Relaxed structures: Mg2GaAl3O8

In Mg2GaAl3O8, one O atom in 32 (next to 3 Al and 1 Mg) was replaced by N, F or P. All runs used one cell of 56 atoms, in which the atoms and the lattice relaxed.

Mg2GaAl3O8 (R3m), relaxed in r2SCAN+rVV10:
{"group": "R3m", "cell": {"a": 5.712, "c": 14.126}, "sites": [["Al", "9b", 0.1713, 0.3425, 0.8321], ["Ga", "3a", 0, 0, 0.6201], ["Mg", "3a", 0, 0, 0.0019], ["Mg", "3a", 0, 0, 0.3781], ["O", "3a", 0, 0, 0.2398], ["O", "3a", 0, 0, 0.7573], ["O", "9b", 0.027, 0.5135, 0.7609], ["O", "9b", 0.1776, 0.3551, 0.5746]]}

Mg2GaAl3O8 (R3m), relaxed in HISS:
{"group": "R3m", "cell": {"a": 5.693, "c": 14.089}, "sites": [["Al", "9b", 0.0092, 0.5046, 0.5012], ["Ga", "3a", 0, 0, 0.3799], ["Mg", "3a", 0, 0, 0.6217], ["Mg", "3a", 0, 0, 0.9982], ["O", "3a", 0, 0, 0.2433], ["O", "3a", 0, 0, 0.7604], ["O", "9b", 0.0208, 0.5104, 0.7589], ["O", "9b", 0.1805, 0.3609, 0.5721]]}

N substituting for O (next to 3 Al and 1 Mg) in Mg2GaAl3O8 (R3m), 1 in 32, spin-polarized, relaxed in r2SCAN:
{"group": "R3m", "cell": {"a": 11.48, "c": 14.141}, "sites": [["Al", "9b", 0.0856, 0.1712, 0.1676], ["Al", "9b", 0.1659, 0.0829, 0.8341], ["Al", "18c", 0.0859, 0.4138, 0.1678], ["Ga", "3a", 0, 0, 0.3795], ["Ga", "9b", 0.0006, 0.5003, 0.3808], ["Mg", "3a", 0, 0, 0.6174], ["Mg", "3a", 0, 0, 0.9975], ["Mg", "9b", 0.0011, 0.5005, 0.9984], ["Mg", "9b", 0.1669, 0.3337, 0.9549], ["N", "3a", 0, 0, 0.7629], ["O", "3a", 0, 0, 0.2425], ["O", "9b", 0, 0.5, 0.7603], ["O", "9b", 0.0007, 0.5004, 0.2431], ["O", "9b", 0.0765, 0.1531, 0.9054], ["O", "9b", 0.0883, 0.1766, 0.426], ["O", "9b", 0.1557, 0.0779, 0.0919], ["O", "9b", 0.1812, 0.0906, 0.5727], ["O", "18c", 0.0137, 0.2564, 0.239], ["O", "18c", 0.086, 0.408, 0.4256]]}

N substituting for O (next to 3 Al and 1 Mg) in Mg2GaAl3O8 (R3m), 1 in 32, spin-polarized, relaxed in PBEsol:
{"group": "R3m", "cell": {"a": 11.509, "c": 14.172}, "sites": [["Al", "9b", 0.0857, 0.1713, 0.1676], ["Al", "9b", 0.1654, 0.0827, 0.8337], ["Al", "18c", 0.0859, 0.4138, 0.1678], ["Ga", "3a", 0, 0, 0.3798], ["Ga", "9b", 0.0007, 0.5004, 0.3809], ["Mg", "3a", 0, 0, 0.6183], ["Mg", "3a", 0, 0, 0.9975], ["Mg", "9b", 0.0009, 0.5005, 0.9983], ["Mg", "9b", 0.167, 0.3341, 0.9548], ["N", "3a", 0, 0, 0.7631], ["O", "3a", 0, 0, 0.2425], ["O", "9b", 0.0007, 0.5003, 0.243], ["O", "9b", 0.0766, 0.1532, 0.9057], ["O", "9b", 0.0884, 0.1768, 0.426], ["O", "9b", 0.1557, 0.0778, 0.0918], ["O", "9b", 0.1667, 0.3333, 0.0935], ["O", "9b", 0.1811, 0.0905, 0.5726], ["O", "18c", 0.0137, 0.2564, 0.239], ["O", "18c", 0.086, 0.408, 0.4256]]}

N substituting for O (next to 3 Al and 1 Mg) in Mg2GaAl3O8 (R3m), 1 in 32, spin-polarized, relaxed in r2SCAN+rVV10:
{"group": "R3m", "cell": {"a": 11.459, "c": 14.11}, "sites": [["Al", "9b", 0.0855, 0.1711, 0.1676], ["Al", "9b", 0.166, 0.083, 0.834], ["Al", "18c", 0.0859, 0.4138, 0.1678], ["Ga", "3a", 0, 0, 0.3794], ["Ga", "9b", 0.0007, 0.5003, 0.3807], ["Mg", "3a", 0, 0, 0.6175], ["Mg", "3a", 0, 0, 0.9975], ["Mg", "9b", 0.0011, 0.5006, 0.9984], ["Mg", "9b", 0.1668, 0.3337, 0.955], ["N", "3a", 0, 0, 0.7627], ["O", "3a", 0, 0, 0.2424], ["O", "9b", 0, 0.5, 0.7603], ["O", "9b", 0.0008, 0.5004, 0.2431], ["O", "9b", 0.0766, 0.1531, 0.9055], ["O", "9b", 0.0883, 0.1766, 0.426], ["O", "9b", 0.1557, 0.0779, 0.0918], ["O", "9b", 0.1812, 0.0906, 0.5728], ["O", "18c", 0.0136, 0.2563, 0.2391], ["O", "18c", 0.086, 0.408, 0.4256]]}

N substituting for O (next to 3 Al and 1 Mg) in Mg2GaAl3O8 (R3m), 1 in 32, spin-polarized, relaxed in HSE06:
{"group": "R3m", "cell": {"a": 11.471, "c": 14.14}, "sites": [["Al", "9b", 0.0856, 0.1712, 0.1676], ["Al", "9b", 0.1662, 0.0831, 0.8343], ["Al", "18c", 0.0859, 0.4137, 0.1677], ["Ga", "3a", 0, 0, 0.3795], ["Ga", "9b", 0.0006, 0.5003, 0.381], ["Mg", "3a", 0, 0, 0.6163], ["Mg", "3a", 0, 0, 0.9975], ["Mg", "9b", 0.0011, 0.5005, 0.9984], ["Mg", "9b", 0.1668, 0.3336, 0.9547], ["N", "3a", 0, 0, 0.7628], ["O", "3a", 0, 0, 0.2427], ["O", "9b", 0.0001, 0.5, 0.7602], ["O", "9b", 0.0007, 0.5004, 0.2434], ["O", "9b", 0.0765, 0.1529, 0.9053], ["O", "9b", 0.0883, 0.1765, 0.4262], ["O", "9b", 0.1558, 0.0779, 0.0921], ["O", "9b", 0.1814, 0.0907, 0.5725], ["O", "18c", 0.0138, 0.2564, 0.2389], ["O", "18c", 0.0861, 0.4081, 0.4257]]}

N substituting for O (next to 3 Al and 1 Mg) in Mg2GaAl3O8 (R3m), 1 in 32, spin-polarized, relaxed in HISS:
{"group": "R3m", "cell": {"a": 11.419, "c": 14.078}, "sites": [["Al", "9b", 0.0855, 0.171, 0.1676], ["Al", "9b", 0.1664, 0.0832, 0.8345], ["Al", "18c", 0.0858, 0.4137, 0.1677], ["Ga", "3a", 0, 0, 0.3792], ["Ga", "9b", 0.0005, 0.5003, 0.3808], ["Mg", "3a", 0, 0, 0.6158], ["Mg", "3a", 0, 0, 0.9976], ["Mg", "9b", 0, 0.5, 0.6215], ["Mg", "9b", 0.0011, 0.5006, 0.9985], ["N", "3a", 0, 0, 0.7625], ["O", "3a", 0, 0, 0.243], ["O", "9b", 0.0001, 0.5001, 0.7604], ["O", "9b", 0.0007, 0.5004, 0.2437], ["O", "9b", 0.0764, 0.1527, 0.9051], ["O", "9b", 0.088, 0.1761, 0.4262], ["O", "9b", 0.1562, 0.0781, 0.0921], ["O", "9b", 0.1816, 0.0908, 0.5725], ["O", "18c", 0.0139, 0.2564, 0.2389], ["O", "18c", 0.0859, 0.4084, 0.4257]]}

F substituting for O (next to 3 Al and 1 Mg) in Mg2GaAl3O8 (R3m), 1 in 32, relaxed in r2SCAN:
{"group": "R3m", "cell": {"a": 11.497, "c": 14.266}, "sites": [["Al", "9b", 0.0852, 0.1704, 0.1678], ["Al", "9b", 0.1742, 0.0871, 0.8409], ["Al", "18c", 0.0864, 0.4142, 0.1673], ["F", "3a", 0, 0, 0.7523], ["Ga", "3a", 0, 0, 0.3782], ["Ga", "9b", 0.0012, 0.5006, 0.3823], ["Mg", "3a", 0, 0, 0.612], ["Mg", "3a", 0, 0, 0.9984], ["Mg", "9b", 0.0004, 0.5002, 0.6214], ["Mg", "9b", 0.0011, 0.5005, 0.9984], ["O", "3a", 0, 0, 0.2403], ["O", "9b", 0.0004, 0.5002, 0.76], ["O", "9b", 0.0022, 0.5011, 0.243], ["O", "9b", 0.0753, 0.1505, 0.902], ["O", "9b", 0.0889, 0.1779, 0.4267], ["O", "9b", 0.1549, 0.0775, 0.092], ["O", "9b", 0.1819, 0.091, 0.5723], ["O", "18c", 0.0136, 0.2569, 0.2384], ["O", "18c", 0.0915, 0.4118, 0.4274]]}

F substituting for O (next to 3 Al and 1 Mg) in Mg2GaAl3O8 (R3m), 1 in 32, relaxed in PBEsol:
{"group": "R3m", "cell": {"a": 11.527, "c": 14.298}, "sites": [["Al", "9b", 0.0853, 0.1705, 0.1678], ["Al", "9b", 0.174, 0.087, 0.8409], ["Al", "18c", 0.0864, 0.4141, 0.1673], ["F", "3a", 0, 0, 0.7523], ["Ga", "3a", 0, 0, 0.3785], ["Ga", "9b", 0.0012, 0.5006, 0.3825], ["Mg", "3a", 0, 0, 0.6119], ["Mg", "3a", 0, 0, 0.9984], ["Mg", "9b", 0.0003, 0.5002, 0.6213], ["Mg", "9b", 0.0012, 0.5006, 0.9983], ["O", "3a", 0, 0, 0.2404], ["O", "9b", 0.0004, 0.5002, 0.7599], ["O", "9b", 0.0023, 0.5012, 0.2432], ["O", "9b", 0.0753, 0.1506, 0.9021], ["O", "9b", 0.089, 0.178, 0.4267], ["O", "9b", 0.1548, 0.0774, 0.0919], ["O", "9b", 0.182, 0.091, 0.5723], ["O", "18c", 0.0135, 0.2569, 0.2384], ["O", "18c", 0.0916, 0.4118, 0.4273]]}

F substituting for O (next to 3 Al and 1 Mg) in Mg2GaAl3O8 (R3m), 1 in 32, relaxed in r2SCAN+rVV10:
{"group": "R3m", "cell": {"a": 11.476, "c": 14.234}, "sites": [["Al", "9b", 0.0852, 0.1704, 0.1677], ["Al", "9b", 0.1741, 0.087, 0.8408], ["Al", "18c", 0.0864, 0.4142, 0.1673], ["F", "3a", 0, 0, 0.7525], ["Ga", "3a", 0, 0, 0.378], ["Ga", "9b", 0.0012, 0.5006, 0.3821], ["Mg", "3a", 0, 0, 0.6124], ["Mg", "3a", 0, 0, 0.9984], ["Mg", "9b", 0.0005, 0.5002, 0.6215], ["Mg", "9b", 0.0011, 0.5006, 0.9984], ["O", "3a", 0, 0, 0.2403], ["O", "9b", 0.0004, 0.5002, 0.76], ["O", "9b", 0.0023, 0.5011, 0.243], ["O", "9b", 0.0753, 0.1506, 0.9021], ["O", "9b", 0.0889, 0.1778, 0.4266], ["O", "9b", 0.1549, 0.0775, 0.0919], ["O", "9b", 0.1818, 0.0909, 0.5725], ["O", "18c", 0.0135, 0.2569, 0.2385], ["O", "18c", 0.0915, 0.4118, 0.4273]]}

F substituting for O (next to 3 Al and 1 Mg) in Mg2GaAl3O8 (R3m), 1 in 32, relaxed in HSE06:
{"group": "R3m", "cell": {"a": 11.492, "c": 14.261}, "sites": [["Al", "9b", 0.0853, 0.1705, 0.1678], ["Al", "9b", 0.1744, 0.0872, 0.841], ["Al", "18c", 0.0865, 0.4141, 0.1672], ["F", "3a", 0, 0, 0.7519], ["Ga", "3a", 0, 0, 0.3784], ["Ga", "9b", 0.0012, 0.5006, 0.3825], ["Mg", "3a", 0, 0, 0.6117], ["Mg", "3a", 0, 0, 0.9985], ["Mg", "9b", 0.0004, 0.5002, 0.6211], ["Mg", "9b", 0.0009, 0.5005, 0.9983], ["O", "3a", 0, 0, 0.2416], ["O", "9b", 0.0004, 0.5002, 0.7599], ["O", "9b", 0.0022, 0.5011, 0.2433], ["O", "9b", 0.0752, 0.1504, 0.9019], ["O", "9b", 0.0886, 0.1773, 0.4263], ["O", "9b", 0.1548, 0.0774, 0.0923], ["O", "9b", 0.182, 0.091, 0.572], ["O", "18c", 0.0137, 0.2569, 0.2384], ["O", "18c", 0.0913, 0.4115, 0.4275]]}

P substituting for O (next to 3 Al and 1 Mg) in Mg2GaAl3O8 (R3m), 1 in 32, spin-polarized, relaxed in r2SCAN:
{"group": "R3m", "cell": {"a": 11.533, "c": 14.355}, "sites": [["Al", "9b", 0.0854, 0.1707, 0.1681], ["Al", "9b", 0.1699, 0.0849, 0.8447], ["Al", "18c", 0.0844, 0.4091, 0.1671], ["Ga", "3a", 0, 0, 0.3725], ["Ga", "9b", 0.0036, 0.5018, 0.383], ["Mg", "3a", 0, 0, 0.0019], ["Mg", "3a", 0, 0, 0.5685], ["Mg", "9b", 0.1674, 0.3348, 0.9565], ["Mg", "9b", 0.1676, 0.3353, 0.3329], ["O", "3a", 0, 0, 0.2406], ["O", "9b", 0.0015, 0.5007, 0.2457], ["O", "9b", 0.0046, 0.5023, 0.76], ["O", "9b", 0.0766, 0.1533, 0.9101], ["O", "9b", 0.0867, 0.1734, 0.4272], ["O", "9b", 0.1569, 0.0785, 0.0936], ["O", "9b", 0.1893, 0.0946, 0.5674], ["O", "18c", 0.0135, 0.2546, 0.2403], ["O", "18c", 0.084, 0.4054, 0.429], ["P", "3a", 0, 0, 0.7308]]}

P substituting for O (next to 3 Al and 1 Mg) in Mg2GaAl3O8 (R3m), 1 in 32, spin-polarized, relaxed in PBEsol:
{"group": "R3m", "cell": {"a": 11.556, "c": 14.389}, "sites": [["Al", "9b", 0.0855, 0.1709, 0.1681], ["Al", "9b", 0.1695, 0.0847, 0.8445], ["Al", "18c", 0.0844, 0.4092, 0.1673], ["Ga", "3a", 0, 0, 0.3723], ["Ga", "9b", 0.004, 0.502, 0.3831], ["Mg", "3a", 0, 0, 0.0018], ["Mg", "3a", 0, 0, 0.5675], ["Mg", "9b", 0.1674, 0.3348, 0.9565], ["Mg", "9b", 0.1676, 0.3353, 0.333], ["O", "3a", 0, 0, 0.2405], ["O", "9b", 0.0018, 0.5009, 0.2455], ["O", "9b", 0.0044, 0.5022, 0.7599], ["O", "9b", 0.0766, 0.1533, 0.9101], ["O", "9b", 0.0867, 0.1734, 0.4273], ["O", "9b", 0.157, 0.0785, 0.0935], ["O", "9b", 0.1892, 0.0946, 0.5678], ["O", "18c", 0.0135, 0.2546, 0.2404], ["O", "18c", 0.0844, 0.4056, 0.4289], ["P", "3a", 0, 0, 0.73]]}

P substituting for O (next to 3 Al and 1 Mg) in Mg2GaAl3O8 (R3m), 1 in 32, spin-polarized, relaxed in r2SCAN+rVV10:
{"group": "R3m", "cell": {"a": 11.511, "c": 14.321}, "sites": [["Al", "9b", 0.0853, 0.1707, 0.168], ["Al", "9b", 0.1699, 0.0849, 0.8445], ["Al", "18c", 0.0843, 0.4092, 0.1673], ["Ga", "3a", 0, 0, 0.3721], ["Ga", "9b", 0.0038, 0.5019, 0.3829], ["Mg", "3a", 0, 0, 0.0018], ["Mg", "3a", 0, 0, 0.5675], ["Mg", "9b", 0.1673, 0.3347, 0.9567], ["Mg", "9b", 0.1675, 0.335, 0.3331], ["O", "3a", 0, 0, 0.2404], ["O", "9b", 0.0017, 0.5009, 0.2457], ["O", "9b", 0.0046, 0.5023, 0.76], ["O", "9b", 0.0767, 0.1533, 0.9101], ["O", "9b", 0.0866, 0.1731, 0.4273], ["O", "9b", 0.157, 0.0785, 0.0934], ["O", "9b", 0.1894, 0.0947, 0.5677], ["O", "18c", 0.0133, 0.2544, 0.2405], ["O", "18c", 0.084, 0.4054, 0.429], ["P", "3a", 0, 0, 0.7301]]}
